Relaxed structures: MgMoO4

A uniaxial stress strained MgMoO4 along [100]. Positive strain is tensile. The atoms and the rest of the lattice relaxed, so that the only stress is the imposed one.

MgMoO4 (C2/m), relaxed in HSE06 (VASP):
{"group": "C2/m", "cell": {"a": 10.294, "b": 9.297, "c": 7.03, "beta": 106.79}, "sites": [["Mg", "4g", 0, 0.1796, 0], ["Mg", "4i", 0.2012, 0, 0.3582], ["Mo", "4h", 0, 0.2508, 0.5], ["Mo", "4i", 0.2292, 0.5, 0.0947], ["O", "4i", 0.1415, 0, 0.0386], ["O", "4i", 0.2024, 0, 0.6475], ["O", "8j", 0.0419, 0.1534, 0.3053], ["O", "8j", 0.1339, 0.3456, 0.0287], ["O", "8j", 0.1404, 0.3559, 0.6068]]}

MgMoO4 (C2/m), +1.5% uniaxial strain along [100], relaxed in HSE06 (VASP):
{"group": "C2/m", "cell": {"a": 10.449, "b": 9.241, "c": 7.013, "beta": 106.93}, "sites": [["Mg", "4g", 0, 0.1794, 0], ["Mg", "4i", 0.2023, 0, 0.3591], ["Mo", "4h", 0, 0.251, 0.5], ["Mo", "4i", 0.2286, 0.5, 0.0926], ["O", "4i", 0.1427, 0, 0.0393], ["O", "4i", 0.2032, 0, 0.6489], ["O", "8j", 0.042, 0.1529, 0.3057], ["O", "8j", 0.1336, 0.3452, 0.0276], ["O", "8j", 0.1392, 0.3561, 0.6068]]}

MgMoO4 (C2/m), +1.5% uniaxial strain along [100], relaxed in PBEsol (VASP):
{"group": "C2/m", "cell": {"a": 10.437, "b": 9.213, "c": 7.03, "beta": 107.31}, "sites": [["Mg", "4g", 0, 0.1788, 0], ["Mg", "4i", 0.2022, 0, 0.3586], ["Mo", "4h", 0, 0.2492, 0.5], ["Mo", "4i", 0.2302, 0.5, 0.0928], ["O", "4i", 0.1412, 0, 0.0397], ["O", "4i", 0.1998, 0, 0.6463], ["O", "8j", 0.0423, 0.152, 0.3038], ["O", "8j", 0.1338, 0.3436, 0.0267], ["O", "8j", 0.1405, 0.356, 0.6089]]}

MgMoO4 (C2/m), +1.5% uniaxial strain along [100], relaxed in r2SCAN (VASP):
{"group": "C2/m", "cell": {"a": 10.431, "b": 9.2, "c": 7.026, "beta": 107.42}, "sites": [["Mg", "4g", 0, 0.1785, 0], ["Mg", "4i", 0.2017, 0, 0.3584], ["Mo", "4h", 0, 0.2495, 0.5], ["Mo", "4i", 0.23, 0.5, 0.0929], ["O", "4i", 0.1415, 0, 0.0401], ["O", "4i", 0.1996, 0, 0.6458], ["O", "8j", 0.042, 0.1521, 0.3034], ["O", "8j", 0.1338, 0.3431, 0.027], ["O", "8j", 0.1413, 0.3558, 0.6088]]}

MgMoO4 (C2/m), +3% uniaxial strain along [100], relaxed in HSE06 (VASP):
{"group": "C2/m", "cell": {"a": 10.603, "b": 9.19, "c": 6.996, "beta": 107.08}, "sites": [["Mg", "4g", 0, 0.1795, 0], ["Mg", "4i", 0.2034, 0, 0.3598], ["Mo", "4h", 0, 0.2511, 0.5], ["Mo", "4i", 0.2282, 0.5, 0.0908], ["O", "4i", 0.144, 0, 0.04], ["O", "4i", 0.2036, 0, 0.6499], ["O", "8j", 0.042, 0.1525, 0.3058], ["O", "8j", 0.1334, 0.3448, 0.027], ["O", "8j", 0.138, 0.3562, 0.6068]]}

MgMoO4 (C2/m), +3% uniaxial strain along [100], relaxed in PBEsol (VASP):
{"group": "C2/m", "cell": {"a": 10.592, "b": 9.156, "c": 7.013, "beta": 107.45}, "sites": [["Mg", "4g", 0, 0.1788, 0], ["Mg", "4i", 0.2033, 0, 0.3594], ["Mo", "4h", 0, 0.2494, 0.5], ["Mo", "4i", 0.2298, 0.5, 0.091], ["O", "4i", 0.1424, 0, 0.0403], ["O", "4i", 0.2003, 0, 0.6475], ["O", "8j", 0.0425, 0.1515, 0.3042], ["O", "8j", 0.1337, 0.3432, 0.0261], ["O", "8j", 0.1393, 0.3562, 0.6091]]}

MgMoO4 (C2/m), +3% uniaxial strain along [100], relaxed in r2SCAN (VASP):
{"group": "C2/m", "cell": {"a": 10.586, "b": 9.145, "c": 7.009, "beta": 107.56}, "sites": [["Mg", "4g", 0, 0.1785, 0], ["Mg", "4i", 0.2028, 0, 0.3592], ["Mo", "4h", 0, 0.2497, 0.5], ["Mo", "4i", 0.2296, 0.5, 0.091], ["O", "4i", 0.1426, 0, 0.0406], ["O", "4i", 0.2001, 0, 0.6471], ["O", "8j", 0.0421, 0.1517, 0.3037], ["O", "8j", 0.1336, 0.3427, 0.0263], ["O", "8j", 0.1401, 0.356, 0.6089]]}

MgMoO4 (C2/m), +4.5% uniaxial strain along [100], relaxed in HSE06 (VASP):
{"group": "C2/m", "cell": {"a": 10.758, "b": 9.146, "c": 6.978, "beta": 107.23}, "sites": [["Mg", "4g", 0, 0.1799, 0], ["Mg", "4i", 0.2045, 0, 0.3603], ["Mo", "4h", 0, 0.2512, 0.5], ["Mo", "4i", 0.2279, 0.5, 0.0893], ["O", "4i", 0.1456, 0, 0.0409], ["O", "4i", 0.204, 0, 0.6506], ["O", "8j", 0.0418, 0.1521, 0.3058], ["O", "8j", 0.1334, 0.3446, 0.0267], ["O", "8j", 0.1368, 0.3563, 0.6067]]}

MgMoO4 (C2/m), +4.5% uniaxial strain along [100], relaxed in PBEsol (VASP):
{"group": "C2/m", "cell": {"a": 10.746, "b": 9.107, "c": 6.995, "beta": 107.6}, "sites": [["Mg", "4g", 0, 0.1788, 0], ["Mg", "4i", 0.2043, 0, 0.3601], ["Mo", "4h", 0, 0.2496, 0.5], ["Mo", "4i", 0.2291, 0.5, 0.0889], ["O", "4i", 0.1438, 0, 0.041], ["O", "4i", 0.2011, 0, 0.6487], ["O", "8j", 0.0425, 0.151, 0.3045], ["O", "8j", 0.1333, 0.3429, 0.0253], ["O", "8j", 0.1381, 0.3564, 0.6091]]}

MgMoO4 (C2/m), +4.5% uniaxial strain along [100], relaxed in r2SCAN (VASP):
{"group": "C2/m", "cell": {"a": 10.74, "b": 9.096, "c": 6.992, "beta": 107.69}, "sites": [["Mg", "4g", 0, 0.1788, 0], ["Mg", "4i", 0.2038, 0, 0.3599], ["Mo", "4h", 0, 0.2499, 0.5], ["Mo", "4i", 0.2292, 0.5, 0.0893], ["O", "4i", 0.1439, 0, 0.0413], ["O", "4i", 0.2005, 0, 0.648], ["O", "8j", 0.0421, 0.1513, 0.304], ["O", "8j", 0.1336, 0.3424, 0.0259], ["O", "8j", 0.1389, 0.3561, 0.6089]]}

MgMoO4 (C2/m), +4.5% uniaxial strain along [100], other dimensions held, relaxed in HSE06 (VASP):
{"group": "C2/m", "cell": {"a": 10.758, "b": 9.298, "c": 7.056, "beta": 107.5}, "sites": [["Mg", "4g", 0, 0.1817, 0], ["Mg", "4i", 0.204, 0, 0.3619], ["Mo", "4h", 0, 0.2514, 0.5], ["Mo", "4i", 0.228, 0.5, 0.0891], ["O", "4i", 0.146, 0, 0.0413], ["O", "4i", 0.2048, 0, 0.6525], ["O", "8j", 0.041, 0.1534, 0.3068], ["O", "8j", 0.1335, 0.3467, 0.0265], ["O", "8j", 0.1366, 0.3561, 0.6046]]}

MgMoO4 (C2/m), +4.5% uniaxial strain along [100], other dimensions held, relaxed in PBEsol (VASP):
{"group": "C2/m", "cell": {"a": 10.746, "b": 9.274, "c": 7.074, "beta": 107.9}, "sites": [["Mg", "4g", 0, 0.1806, 0], ["Mg", "4i", 0.2037, 0, 0.3617], ["Mo", "4h", 0, 0.2499, 0.5], ["Mo", "4i", 0.2294, 0.5, 0.0887], ["O", "4i", 0.1442, 0, 0.0416], ["O", "4i", 0.2019, 0, 0.6507], ["O", "8j", 0.0415, 0.1523, 0.3055], ["O", "8j", 0.1335, 0.3451, 0.025], ["O", "8j", 0.138, 0.3562, 0.6067]]}

MgMoO4 (C2/m), +4.5% uniaxial strain along [100], other dimensions held, relaxed in r2SCAN (VASP):
{"group": "C2/m", "cell": {"a": 10.74, "b": 9.258, "c": 7.07, "beta": 108.01}, "sites": [["Mg", "4g", 0, 0.1805, 0], ["Mg", "4i", 0.2032, 0, 0.3614], ["Mo", "4h", 0, 0.2501, 0.5], ["Mo", "4i", 0.2293, 0.5, 0.089], ["O", "4i", 0.1443, 0, 0.0418], ["O", "4i", 0.2014, 0, 0.6499], ["O", "8j", 0.0412, 0.1525, 0.305], ["O", "8j", 0.1336, 0.3446, 0.0256], ["O", "8j", 0.1387, 0.356, 0.6066]]}
